Relaxed structures: BeCdHgS3

In BeCdHgS3, every S atom was replaced by Se or Te. Each began in the structure of BeCdHgS3, and the atoms and the lattice relaxed within its symmetry.

BeCdHgS3 (P3m1), relaxed in PBEsol:
{"group": "P3m1", "cell": {"a": 3.874, "c": 9.77}, "sites": [["Be", "1a", 0, 0, 0.9979], ["Cd", "1b", "1/3", "2/3", 0.3115], ["Hg", "1c", "2/3", "1/3", 0.6738], ["S", "1a", 0, 0, 0.7886], ["S", "1b", "1/3", "2/3", 0.0564], ["S", "1c", "2/3", "1/3", 0.4218]]}

BeCdHgSe3 (P3m1), relaxed in PBEsol:
{"group": "P3m1", "cell": {"a": 4.073, "c": 10.197}, "sites": [["Be", "1a", 0, 0, 0.9992], ["Cd", "1b", "1/3", "2/3", 0.3134], ["Hg", "1c", "2/3", "1/3", 0.6743], ["Se", "1a", 0, 0, 0.7852], ["Se", "1b", "1/3", "2/3", 0.0573], ["Se", "1c", "2/3", "1/3", 0.4206]]}

BeCdHgTe3 (P3m1), relaxed in PBEsol:
{"group": "P3m1", "cell": {"a": 4.384, "c": 10.859}, "sites": [["Be", "1a", 0, 0, 0.9997], ["Cd", "1b", "1/3", "2/3", 0.3173], ["Hg", "1c", "2/3", "1/3", 0.6748], ["Te", "1a", 0, 0, 0.7782], ["Te", "1b", "1/3", "2/3", 0.0599], ["Te", "1c", "2/3", "1/3", 0.42]]}

BeCdHgSe3 (P3m1), held on the lattice of BeCdHgS3, relaxed in PBEsol:
{"group": "P3m1", "cell": {"a": 3.874, "c": 9.77}, "sites": [["Be", "1a", 0, 0, 0.006], ["Cd", "1b", "1/3", "2/3", 0.3074], ["Hg", "1c", "2/3", "1/3", 0.6723], ["Se", "1a", 0, 0, 0.7909], ["Se", "1b", "1/3", "2/3", 0.0529], ["Se", "1c", "2/3", "1/3", 0.4205]]}
